Relaxed structures: MnB2TiO6

One point defect at a time was put into MnB2TiO6: Ti vacancy; H interstitial. The perfect cell has 40 atoms. Its lattice was held, and the atoms relaxed.

A neutral Ti vacancy in MnB2TiO6 (R-3), 40-atom cell, spin-polarized, relaxed in r2SCAN:
{"group": "R-3", "cell": {"a": 9.401, "c": 14.854}, "sites": [["B", "6c", 0, 0, 0.2459], ["B", "18f", 0.001, 0.493, 0.7471], ["Mn", "3a", 0, 0, 0], ["Mn", "9e", 0, 0.5, 0], ["O", "18f", 0.0044, 0.6421, 0.7588], ["O", "18f", 0.0073, 0.1505, 0.7564], ["O", "18f", 0.0086, 0.1799, 0.0846], ["O", "18f", 0.0172, 0.8193, 0.6042], ["Ti", "9d", 0, 0.5, 0.5]]}

A neutral Ti vacancy in MnB2TiO6 (R-3), 40-atom cell, spin-polarized, relaxed in PBEsol:
{"group": "R-3", "cell": {"a": 9.367, "c": 14.705}, "sites": [["B", "6c", 0, 0, 0.2477], ["B", "18f", 0.0011, 0.4934, 0.7466], ["Mn", "3a", 0, 0, 0], ["Mn", "9e", 0, 0.5, 0], ["O", "18f", 0.0033, 0.6428, 0.7582], ["O", "18f", 0.0053, 0.1506, 0.7552], ["O", "18f", 0.0085, 0.1787, 0.0843], ["O", "18f", 0.0159, 0.819, 0.604], ["Ti", "9d", 0, 0.5, 0.5]]}

A neutral H interstitial in MnB2TiO6 (R-3), 40-atom cell, spin-polarized, relaxed in r2SCAN:
41
Lattice="-4.7006 -2.7139 4.9514 0 5.4277 4.9514 -4.7006 2.7139 -4.9514" pbc="T T T"
O -3.938 1.506 -1.384
B -4.716 2.627 -1.371
O -6.086 2.554 -1.344
O -4.132 3.879 -1.235
H -4.761 3.967 0.193
O -5.252 4.231 1.04
O -5.676 1.444 1.234
O -3.091 2.476 1.215
O -7.645 0.101 1.295
O -2.95 0.093 1.287
B -7.042 1.34 1.285
B -2.342 1.335 1.267
O -0.961 1.413 1.286
O -7.823 2.474 1.304
B -4.655 5.522 1.254
O -3.307 5.53 1.26
O -5.461 6.595 1.3
Ti -4.683 2.641 2.473
Ti -0.018 2.695 2.45
O -6.435 5.238 3.533
O -3.929 -1.209 3.615
O -6.066 -0.152 3.606
B -4.696 -0.066 3.614
O -4.093 1.153 3.646
O -6.311 2.869 3.646
O -1.594 2.901 3.619
O -8.44 3.94 3.635
B -7.063 4.009 3.604
O -3.731 3.955 3.606
B -2.361 4.047 3.601
O -1.751 5.281 3.599
Mn -6.961 1.312 4.922
Mn -2.474 1.326 4.888
Mn -4.707 5.391 4.911
B -4.694 2.695 6.246
O -3.323 2.787 6.22
O -5.462 3.831 6.235
O -5.289 1.454 6.25
Ti -2.374 4.043 7.399
Ti -7.029 4.054 7.401
Mn -4.699 2.7 9.87

A neutral H interstitial in MnB2TiO6 (R-3), 40-atom cell, spin-polarized, relaxed in PBEsol:
41
Lattice="-4.6835 -2.704 4.9017 0 5.408 4.9017 -4.6835 2.704 -4.9017" pbc="T T T"
O -3.938 1.477 -1.348
O -6.083 2.561 -1.307
B -4.709 2.604 -1.333
O -4.113 3.86 -1.17
H -4.73 3.972 0.131
O -5.226 4.199 1.044
O -2.967 0.09 1.245
B -2.341 1.32 1.247
O -5.644 1.432 1.226
O -3.089 2.48 1.225
B -4.63 5.492 1.247
O -3.274 5.497 1.23
O -7.642 0.113 1.278
B -7.022 1.344 1.261
O -0.959 1.397 1.266
O -7.783 2.495 1.266
O -5.427 6.581 1.279
Ti -4.655 2.619 2.449
Ti -0.021 2.685 2.423
O -6.39 5.222 3.525
O -3.931 -1.21 3.599
O -6.061 -0.119 3.601
B -4.69 -0.065 3.586
O -4.068 1.167 3.582
O -6.27 2.845 3.574
O -1.6 2.867 3.609
O -8.405 3.925 3.608
O -3.728 3.947 3.559
B -7.027 4 3.568
B -2.346 4.028 3.58
O -1.722 5.257 3.585
Mn -2.454 1.321 4.841
Mn -6.942 1.316 4.881
Mn -4.693 5.368 4.86
O -3.304 2.754 6.138
O -5.433 3.838 6.148
O -5.296 1.451 6.166
B -4.679 2.686 6.163
Ti -7.003 4.038 7.328
Ti -2.364 4.026 7.318
Mn -4.678 2.686 9.772
